Relaxed structures: Zr2TiSe6

One point defect at a time was put into a sheet of Zr2TiSe6: Se-on-Ti antisite; Se vacancy; Ti-on-Zr antisite. The perfect cell has 36 atoms. Its lattice was held, and the atoms relaxed.

A sheet of Zr2TiSe6, relaxed in r2SCAN:
36
Lattice="12.9432 0 0 -6.4716 11.2092 0 0 0 16.1582" pbc="T T F"
Se 2.076 0 6.537
Se 8.548 0 6.537
Se -1.038 1.798 6.537
Se 5.434 1.798 6.537
Se 2.198 3.807 6.537
Se 8.669 3.807 6.537
Se -1.16 5.605 6.537
Se 5.312 5.605 6.537
Se -4.274 7.403 6.537
Se 2.198 7.403 6.537
Se -1.038 9.411 6.537
Se 5.434 9.411 6.537
Ti 0 0 8.079
Ti 6.472 0 8.079
Zr 3.236 1.868 8.079
Zr 9.707 1.868 8.079
Zr 0 3.736 8.079
Zr 6.472 3.736 8.079
Ti -3.236 5.605 8.079
Ti 3.236 5.605 8.079
Zr 0 7.473 8.079
Zr 6.472 7.473 8.079
Zr -3.236 9.341 8.079
Zr 3.236 9.341 8.079
Se 4.395 0 9.622
Se 10.867 0 9.622
Se 1.038 1.798 9.622
Se 7.51 1.798 9.622
Se -2.198 3.807 9.622
Se 4.274 3.807 9.622
Se 1.16 5.605 9.622
Se 7.631 5.605 9.622
Se -2.198 7.403 9.622
Se 4.274 7.403 9.622
Se -5.434 9.411 9.622
Se 1.038 9.411 9.622

A sheet of Zr2TiSe6, relaxed in PBEsol:
36
Lattice="12.6511 0 0 -6.3255 10.9562 0 0 0 16.1582" pbc="T T F"
Se 2.028 0 6.509
Se 8.354 0 6.509
Se -1.014 1.757 6.509
Se 5.311 1.757 6.509
Se 2.149 3.721 6.509
Se 8.474 3.721 6.509
Se -1.134 5.478 6.509
Se 5.191 5.478 6.509
Se -4.177 7.235 6.509
Se 2.149 7.235 6.509
Se -1.014 9.199 6.509
Se 5.311 9.199 6.509
Ti 0 0 8.079
Ti 6.326 0 8.079
Zr 3.163 1.826 8.079
Zr 9.488 1.826 8.079
Zr 0 3.652 8.079
Zr 6.326 3.652 8.079
Ti -3.163 5.478 8.079
Ti 3.163 5.478 8.079
Zr 0 7.304 8.079
Zr 6.326 7.304 8.079
Zr -3.163 9.13 8.079
Zr 3.163 9.13 8.079
Se 4.297 0 9.649
Se 10.623 0 9.649
Se 1.014 1.757 9.649
Se 7.34 1.757 9.649
Se -2.149 3.721 9.649
Se 4.177 3.721 9.649
Se 1.134 5.478 9.649
Se 7.46 5.478 9.649
Se -2.149 7.235 9.649
Se 4.177 7.235 9.649
Se -5.311 9.199 9.649
Se 1.014 9.199 9.649

A neutral Se-on-Ti antisite in a sheet of Zr2TiSe6, 36-atom cell, relaxed in r2SCAN:
36
Lattice="12.9432 0 0 -6.4716 11.2092 0 0 0 16.1582" pbc="T T F"
Se 2.13 0 6.533
Se 8.535 0 6.538
Se -1.065 1.845 6.533
Se 5.446 1.8 6.527
Se 2.204 3.818 6.538
Se 8.661 3.816 6.527
Se -1.164 5.616 6.527
Se 5.308 5.593 6.527
Se -4.267 7.391 6.538
Se 2.189 7.393 6.527
Se -1.026 9.409 6.527
Se 5.407 9.365 6.533
Se 0 0 8.079
Ti 6.472 0 8.079
Zr 3.269 1.887 8.079
Zr 9.675 1.887 8.079
Zr 6.472 3.736 8.079
Zr 0 3.774 8.079
Ti -3.236 5.605 8.079
Ti 3.236 5.605 8.079
Zr 6.472 7.435 8.079
Zr 0 7.473 8.079
Zr -3.203 9.322 8.079
Zr 3.203 9.322 8.079
Se 4.408 0 9.62
Se 10.813 0 9.625
Se 1.065 1.845 9.625
Se 7.497 1.8 9.631
Se -2.204 3.818 9.62
Se 4.282 3.816 9.631
Se 1.164 5.616 9.631
Se 7.635 5.593 9.631
Se -2.189 7.393 9.631
Se 4.267 7.391 9.62
Se -5.407 9.365 9.625
Se 1.026 9.409 9.631

A neutral Se-on-Ti antisite in a sheet of Zr2TiSe6, 36-atom cell, relaxed in PBEsol:
36
Lattice="12.6511 0 0 -6.3255 10.9562 0 0 0 16.1582" pbc="T T F"
Se 2.084 0 6.516
Se 8.341 0 6.514
Se -1.042 1.805 6.516
Se 5.326 1.759 6.5
Se 2.155 3.733 6.514
Se 8.464 3.733 6.5
Se -1.14 5.492 6.5
Se 5.186 5.464 6.5
Se -4.17 7.223 6.514
Se 2.139 7.223 6.5
Se -0.999 9.197 6.5
Se 5.283 9.151 6.516
Se 0 0 8.079
Ti 6.326 0 8.079
Zr 3.202 1.849 8.079
Zr 9.449 1.849 8.079
Zr 0 3.698 8.079
Zr 6.326 3.652 8.079
Ti -3.163 5.478 8.079
Ti 3.163 5.478 8.079
Zr 0 7.304 8.079
Zr 6.326 7.258 8.079
Zr -3.123 9.107 8.079
Zr 3.123 9.107 8.079
Se 4.311 0 9.644
Se 10.567 0 9.643
Se 1.042 1.805 9.643
Se -2.155 3.733 9.644
Se 4.17 7.223 9.644
Se -5.283 9.151 9.643
Se 7.325 1.759 9.659
Se 4.187 3.733 9.659
Se 1.14 5.492 9.659
Se 7.465 5.464 9.659
Se -2.139 7.223 9.659
Se 0.999 9.197 9.659

A neutral Se vacancy in a sheet of Zr2TiSe6, 36-atom cell, relaxed in r2SCAN:
35
Lattice="12.9432 0 0 -6.4716 11.2092 0 0 0 16.1582" pbc="T T F"
Se 2.385 3.785 6.413
Se -4.37 7.569 6.438
Se 2.001 11.036 6.413
Se 2.092 0.012 6.564
Se -1.064 1.843 6.557
Se 5.458 1.804 6.558
Se 8.756 3.827 6.624
Se -1.221 5.54 6.624
Se 5.346 5.616 6.57
Se 2.18 7.385 6.558
Se -1.065 9.388 6.57
Se 5.415 9.403 6.564
Zr 9.548 1.584 7.833
Zr 0.326 3.732 7.833
Ti -3.423 5.929 7.869
Ti -0.019 0.033 8.09
Zr 3.35 1.849 8.134
Zr 6.53 3.743 8.123
Ti 3.343 5.622 8.113
Zr -0.035 7.426 8.123
Zr 3.195 9.233 8.134
Ti -0.068 11.125 8.113
Zr 6.402 7.549 8.156
Zr -3.267 9.439 8.156
Se 10.795 0.07 9.577
Se 7.599 1.77 9.594
Se 1.013 1.896 9.577
Se 1.139 5.514 9.594
Se 7.713 5.647 9.609
Se -2.275 7.353 9.609
Se 4.41 0.001 9.734
Se 4.339 3.808 9.674
Se 4.266 7.391 9.734
Se 1.004 9.355 9.674
Se -5.471 9.476 9.683

A neutral Se vacancy in a sheet of Zr2TiSe6, 36-atom cell, relaxed in PBEsol:
35
Lattice="12.6511 0 0 -6.3255 10.9562 0 0 0 16.1582" pbc="T T F"
Se 2.342 3.703 6.401
Se -4.28 7.412 6.425
Se 1.948 10.779 6.401
Se 2.047 0.011 6.547
Se -1.033 1.79 6.507
Se 5.334 1.761 6.536
Se 5.218 5.497 6.55
Se 2.134 7.217 6.536
Se -1.044 9.185 6.55
Se 5.293 9.189 6.547
Se 8.554 3.743 6.571
Se -1.193 5.42 6.571
Zr 9.341 1.557 7.834
Zr 0.306 3.645 7.834
Ti -3.341 5.788 7.863
Ti -0.023 0.04 8.083
Zr 3.277 1.81 8.14
Zr 6.391 3.661 8.112
Ti 3.271 5.487 8.124
Zr -0.041 7.252 8.112
Zr 3.12 9.023 8.14
Ti -0.062 10.867 8.124
Zr 6.261 7.381 8.171
Zr -3.198 9.224 8.171
Se 10.552 0.075 9.601
Se 7.433 1.728 9.614
Se 0.984 1.856 9.601
Se 1.112 5.383 9.614
Se 7.55 5.516 9.631
Se -2.226 7.176 9.631
Se 4.248 3.725 9.701
Se 0.975 9.14 9.701
Se -5.353 9.272 9.716
Se 4.318 0.003 9.766
Se 4.164 7.218 9.766

A neutral Ti-on-Zr antisite in a sheet of Zr2TiSe6, 36-atom cell, relaxed in r2SCAN:
36
Lattice="12.9432 0 0 -6.4716 11.2092 0 0 0 16.1582" pbc="T T F"
Se 2.074 0.005 6.538
Se 8.556 0.011 6.541
Se 5.42 1.799 6.541
Se 8.675 3.806 6.538
Se 5.3 5.6 6.54
Se -4.264 7.394 6.54
Se 2.195 7.398 6.538
Se -1.032 9.399 6.541
Se 5.436 9.424 6.54
Se -0.986 1.88 6.578
Se 2.1 3.811 6.578
Se -1.115 5.518 6.578
Ti 0 0.023 8.079
Ti 6.472 0 8.079
Zr 3.206 1.885 8.079
Zr 9.737 1.885 8.079
Ti 0 3.736 8.079
Zr 6.472 3.731 8.079
Ti -3.216 5.593 8.079
Ti 3.216 5.593 8.079
Zr 0 7.438 8.079
Zr 6.472 7.473 8.079
Zr -3.231 9.344 8.079
Zr 3.231 9.344 8.079
Se 4.388 0.011 9.617
Se 10.87 0.005 9.621
Se 7.523 1.799 9.617
Se 0.986 1.88 9.581
Se -2.1 3.811 9.581
Se 4.268 3.806 9.621
Se 1.115 5.518 9.581
Se 7.643 5.6 9.618
Se -2.195 7.398 9.621
Se 4.264 7.394 9.618
Se -5.436 9.424 9.618
Se 1.032 9.399 9.617

A neutral Ti-on-Zr antisite in a sheet of Zr2TiSe6, 36-atom cell, relaxed in PBEsol:
36
Lattice="12.6511 0 0 -6.3255 10.9562 0 0 0 16.1582" pbc="T T F"
Se 2.025 0.006 6.509
Se 8.361 0.012 6.514
Se 5.297 1.757 6.514
Se 8.481 3.721 6.509
Se 5.179 5.474 6.514
Se -4.167 7.226 6.514
Se 2.145 7.229 6.509
Se -1.008 9.187 6.514
Se 5.314 9.212 6.514
Se -0.962 1.84 6.551
Se 2.051 3.725 6.551
Se -1.088 5.392 6.551
Ti 0 0.024 8.079
Ti 6.326 0 8.079
Zr 3.133 1.843 8.079
Zr 9.518 1.843 8.079
Zr 6.326 3.647 8.079
Ti 0 3.652 8.079
Ti -3.142 5.466 8.079
Ti 3.142 5.466 8.079
Zr 0 7.27 8.079
Zr 6.326 7.304 8.079
Zr -3.158 9.133 8.079
Zr 3.158 9.133 8.079
Se 4.29 0.012 9.644
Se 10.626 0.006 9.649
Se 0.962 1.84 9.607
Se 7.354 1.757 9.644
Se -2.051 3.725 9.607
Se 4.171 3.721 9.649
Se 1.088 5.392 9.607
Se 7.473 5.474 9.644
Se -2.145 7.229 9.649
Se 4.167 7.226 9.644
Se -5.314 9.212 9.644
Se 1.008 9.187 9.644
